Relaxed structures: BaFeTeO6

In BaFeTeO6, every Te atom was replaced by S or Se. Each began in the structure of BaFeTeO6, and the atoms and the lattice relaxed within its symmetry.

BaFeTeO6 (P312), spin-polarized, relaxed in PBEsol+U (VASP):
{"group": "P312", "cell": {"a": 5.187, "c": 5.704}, "sites": [["Ba", "1a", 0, 0, 0], ["Fe", "1d", "1/3", "2/3", 0.5], ["O", "6l", 0.3914, 0.0017, 0.694], ["Te", "1f", "2/3", "1/3", 0.5]]}

BaFeSO6 (P312), spin-polarized, relaxed in r2SCAN+rVV10 (our DFT code):
{"group": "P312", "cell": {"a": 4.745, "c": 5.728}, "sites": [["Ba", "1a", 0, 0, 0], ["Fe", "1d", "1/3", "2/3", 0.5], ["O", "6l", 0.4019, 0.03, 0.6702], ["S", "1f", "2/3", "1/3", 0.5]]}

BaFeSeO6 (P312), spin-polarized, relaxed in PBEsol+U (VASP):
{"group": "P312", "cell": {"a": 4.927, "c": 5.728}, "sites": [["Ba", "1a", 0, 0, 0], ["Fe", "1d", "1/3", "2/3", 0.5], ["O", "6l", 0.3954, 0.0092, 0.6832], ["Se", "1f", "2/3", "1/3", 0.5]]}

BaFeSeO6 (P312), spin-polarized, relaxed in r2SCAN+rVV10 (our DFT code):
{"group": "P312", "cell": {"a": 4.899, "c": 5.763}, "sites": [["Ba", "1a", 0, 0, 0], ["Fe", "1d", "1/3", "2/3", 0.5], ["O", "6l", 0.3953, 0.0089, 0.6807], ["Se", "1f", "2/3", "1/3", 0.5]]}

BaFeSeO6 (P312), held on the lattice of BaFeTeO6, spin-polarized, relaxed in r2SCAN (our DFT code):
{"group": "P312", "cell": {"a": 5.169, "c": 5.78}, "sites": [["Ba", "1a", 0, 0, 0], ["Fe", "1d", "1/3", "2/3", 0.5], ["O", "6l", 0.4048, 0.011, 0.6799], ["Se", "1f", "2/3", "1/3", 0.5]]}

BaFeSeO6 (P312), held on the lattice of BaFeTeO6, spin-polarized, relaxed in r2SCAN+rVV10 (our DFT code) (doubtful: a control may not isolate what it is meant to, or may not be quite as described):
{"group": "P312", "cell": {"a": 5.078, "c": 5.764}, "sites": [["Ba", "1a", 0, 0, 0], ["Fe", "1d", "1/3", "2/3", 0.5], ["O", "6l", 0.4019, 0.01, 0.6806], ["Se", "1f", "2/3", "1/3", 0.5]]}
